Crystal record: KNaSnF6 (P312)

This crystal was derived from KNaTiF6 (P312) by replacing Ti by Sn.

We optimised the atoms and lattice with plane-wave r2SCAN in our DFT code, keeping the symmetry. For comparison we relaxed it with the hybrid HSE06 (our DFT code), PBEsol (our DFT code) and the machine-learned potential SevenNet-0.

Computing times, on virtual CPUs of a shared Intel Xeon server
Method | k-points | One run
r2SCAN (our DFT code) | 6×6×5 | 83 s on 1 CPU
PBEsol (our DFT code) | 6×6×5 | 57 s on 1 CPU
MS1 (VASP) | 6×6×5 | not given
r2SCAN+SOC (our DFT code) | 6×6×5 | 1.7 min on 1 CPU
DD-PBE0 (VASP) | 3×3×3 | not given
HSE06 (our DFT code) | 3×3×3 | 63 s on 1 CPU
SevenNet-0 | n/a | under 1 s on 1 CPU
One run is the wall time to compute the 9-atom cell from scratch, at fixed geometry with those k-points, plus any analysis of its bands, orbitals and charges, which differs between methods. One run of DD-PBE0 (VASP) leaves out the run for its permittivity. Semilocal runs correct the energies, forces and stresses of HSE06 (our DFT code) for a coarse k-mesh, and a single run's time leaves them out.

The HSE06 k-mesh is coarse, which can put its gap about 0.05 eV off.

Property | r2SCAN | HSE06 | PBEsol | SevenNet-0
Band gap (eV) | 6.52 | 7.94 | 5.55 | n/a
Formation energy (eV/atom) | −2.950 | −2.835 | −2.729 | −2.709
Volume per atom (Å³) | 17.25 | 17.85 | 17.55 | 18.22
Mean static permittivity | 4.5 | n/a | 4.7 | n/a
Bulk modulus (GPa) | n/a | 22 | 22 | 22
Harmonic-mean electron mass (m_e) | 0.734 | 0.696 | 0.768 | n/a
Long-wavelength refractive index | 1.35 | n/a | 1.37 | n/a
Shear modulus (GPa) | n/a | 11 | 10 | 10
Debye temperature from elasticity (K) | n/a | 239 | 234 | 234

In r2SCAN the gap is indirect; the valence edge is mainly F p. The hybrid DD-PBE0 in the program VASP disagrees on the band gap, giving 12.41 eV.

At 0 K, r2SCAN finds no imaginary vibration at the zone centre.

{"space_group": "P312 (No. 149)", "abc_angstrom": [5.753, 5.753, 5.416], "angles": [90, 90, 120], "sites": [["F", "6l", 0.651, 0.041, 0.2958], ["Na", "1d", 0.3333, 0.6667, 0.5], ["K", "1a", 0, 0, 0], ["Sn", "1f", 0.6667, 0.3333, 0.5]]}

K has 6 F at 2.67 Å; Na has 6 F at 2.29 Å; Sn has 6 F at 1.98 Å.